Relaxed structures: CaGaPb

In CaGaPb, every Pb atom was replaced by Ge or In. Each began in the structure of CaGaPb, and the atoms and the lattice relaxed within its symmetry.

CaGaPb (P63/mmc), relaxed in rMS-RPBEl (VASP):
{"group": "P6_3/mmc", "cell": {"a": 4.636, "c": 17.647}, "sites": [["Ca", "2a", 0, 0, 0], ["Ca", "2b", 0, 0, 0.25], ["Ga", "4f", "1/3", "2/3", 0.167], ["Pb", "4f", "1/3", "2/3", 0.6112]]}

CaGaGe (P63/mmc), relaxed in PBEsol (GPAW):
{"group": "P6_3/mmc", "cell": {"a": 4.227, "c": 16.799}, "sites": [["Ca", "2a", 0, 0, 0], ["Ca", "2b", 0, 0, 0.25], ["Ga", "4f", "1/3", "2/3", 0.1546], ["Ge", "4f", "1/3", "2/3", 0.6119]]}

CaGaGe (P63/mmc), relaxed in r2SCAN (VASP):
{"group": "P6_3/mmc", "cell": {"a": 4.188, "c": 17.532}, "sites": [["Ca", "2a", 0, 0, 0], ["Ca", "2b", 0, 0, 0.25], ["Ga", "4f", "1/3", "2/3", 0.1517], ["Ge", "4f", "1/3", "2/3", 0.6112]]}

CaGaIn (P63/mmc), unstable to distortion according to a learned potential, relaxed in r2SCAN (VASP) (doubtful: it relaxed to a cell whose proportions differ from the given one's by over 8%):
{"group": "P6_3/mmc", "cell": {"a": 4.622, "c": 16.136}, "sites": [["Ca", "2a", 0, 0, 0], ["Ca", "2b", 0, 0, 0.25], ["Ga", "4f", "1/3", "2/3", 0.1431], ["In", "4f", "1/3", "2/3", 0.6185]]}

CaGaGe (P63/mmc), held on the lattice of CaGaPb, relaxed in PBEsol (GPAW):
{"group": "P6_3/mmc", "cell": {"a": 4.564, "c": 17.227}, "sites": [["Ca", "2a", 0, 0, 0], ["Ca", "2b", 0, 0, 0.25], ["Ga", "4f", "1/3", "2/3", 0.1576], ["Ge", "4f", "1/3", "2/3", 0.6139]]}

CaGaGe (P63/mmc), held on the lattice of CaGaPb, relaxed in r2SCAN (VASP):
{"group": "P6_3/mmc", "cell": {"a": 4.577, "c": 17.622}, "sites": [["Ca", "2a", 0, 0, 0], ["Ca", "2b", 0, 0, 0.25], ["Ga", "4f", "1/3", "2/3", 0.1586], ["Ge", "4f", "1/3", "2/3", 0.6143]]}
